Relaxed structures: ScNbO4

Biaxial strain was applied to ScNbO4 in the (010) plane. Positive strain is tensile. Indices refer to the conventional cell of the ordered crystal (Cmmm). On the tetragonal axes of the simpler crystal in which Sc and Nb aren't told apart, (010) is of the type {110}. The atoms and the rest of the lattice relaxed, so that the only stress is the imposed one.

ScNbO4 (Cmmm), -2.4% biaxial strain in the (010) plane, relaxed in PBE (GPAW):
{"group": "Cmmm", "cell": {"a": 6.533, "b": 6.985, "c": 3.054}, "sites": [["Nb", "2d", 0, 0, 0.5], ["O", "4h", 0.205, 0.5, 0.5], ["O", "4i", 0, 0.187, 0], ["Sc", "2b", 0, 0.5, 0]]}

ScNbO4 (Cmmm), -1.2% biaxial strain in the (010) plane, relaxed in PBE (GPAW):
{"group": "Cmmm", "cell": {"a": 6.613, "b": 6.946, "c": 3.091}, "sites": [["Nb", "2d", 0, 0, 0.5], ["O", "4h", 0.2059, 0.5, 0.5], ["O", "4i", 0, 0.1866, 0], ["Sc", "2b", 0, 0.5, 0]]}

ScNbO4 (Cmmm), +1.2% biaxial strain in the (010) plane, relaxed in PBE (GPAW):
{"group": "Cmmm", "cell": {"a": 6.774, "b": 6.867, "c": 3.166}, "sites": [["Nb", "2d", 0, 0, 0.5], ["O", "4h", 0.2081, 0.5, 0.5], ["O", "4i", 0, 0.1859, 0], ["Sc", "2b", 0, 0.5, 0]]}

ScNbO4 (Cmmm), +2.4% biaxial strain in the (010) plane, relaxed in PBE (GPAW):
{"group": "Cmmm", "cell": {"a": 6.828, "b": 6.854, "c": 3.204}, "sites": [["Nb", "2d", 0, 0, 0.5], ["O", "4g", 0.1857, 0, 0], ["O", "4j", 0, 0.2906, 0.5], ["Sc", "2b", 0, 0.5, 0]]}

ScNbO4 (Cmmm), +2.4% biaxial strain in the (010) plane, other dimensions held, relaxed in PBE (GPAW):
{"group": "Cmmm", "cell": {"a": 6.854, "b": 6.906, "c": 3.204}, "sites": [["Nb", "2d", 0, 0, 0.5], ["O", "4h", 0.2089, 0.5, 0.5], ["O", "4i", 0, 0.1847, 0], ["Sc", "2b", 0, 0.5, 0]]}
